Orthorhombic HfIn2 from first principles

The starting structure is a calculated one from the Open Quantum Materials Database.

How was it computed?
Our DFT code relaxed the cell in r2SCAN, with our DFT code's soft PAW datasets, plane waves to 500 eV, Gaussian smearing of 0.1 eV. A copy was also relaxed with PBEsol (our DFT code) and the machine-learned potential PET-OMat-S.

Computing times, on virtual CPUs of a shared AMD EPYC server
Method | k-points | One run
r2SCAN (our DFT code) | 9×9×8 | 89 s on 1 CPU
r2SCAN (VASP) | 9×9×8 | not given
PBEsol (our DFT code) | 9×9×8 | 52 s on 1 CPU
rMS-RPBEl (VASP) | 9×9×8 | not given
r2SCAN+SOC (our DFT code) | 9×9×8 | 2.1 min on 2 CPUs
HSE06 (our DFT code) | 9×9×8 | 2 min on 12 CPUs
PET-OMat-S | n/a | under 1 s on 1 CPU
One run is the wall time to compute the 6-atom cell from scratch, at fixed geometry with those k-points, plus any analysis of its bands, orbitals and charges, which differs between methods.

The density of states is a broadened average over interpolated bands, and can be 20% or more from the value at the Fermi level itself.

Where are the atoms?
Orthorhombic, Cmmm (No. 65), with a = 4.309 Å, b = 13.544 Å, c = 4.471 Å
In 2a (0, 0, 0), 2c (0, 1/2, 1/2), 4j (0, 0.1754, 1/2)
Hf 4i (0, 0.3430, 0)

What does the calculation predict?
Property | r2SCAN | PBEsol | PET-OMat-S
Formation energy (eV/atom) | −0.223 | −0.196 | −0.135
Volume per atom (Å³) | 21.74 | 21.25 | 22.22
Bulk modulus (GPa) | n/a | 96 | 81
Density of states at E_F (states/eV per atom) | 0.34 | 0.37 | n/a
Shear modulus (GPa) | n/a | 47 | 40
Debye temperature from elasticity (K) | n/a | 252 | 233
Highest phonon at Γ (cm⁻¹) | n/a | 171 | 158

It has no band gap in r2SCAN, and the states at the Fermi level are mainly Hf d and In p. It has none in HSE06 either.

What is known of its stability?
At 0 K, PBEsol finds no imaginary vibration at the zone centre.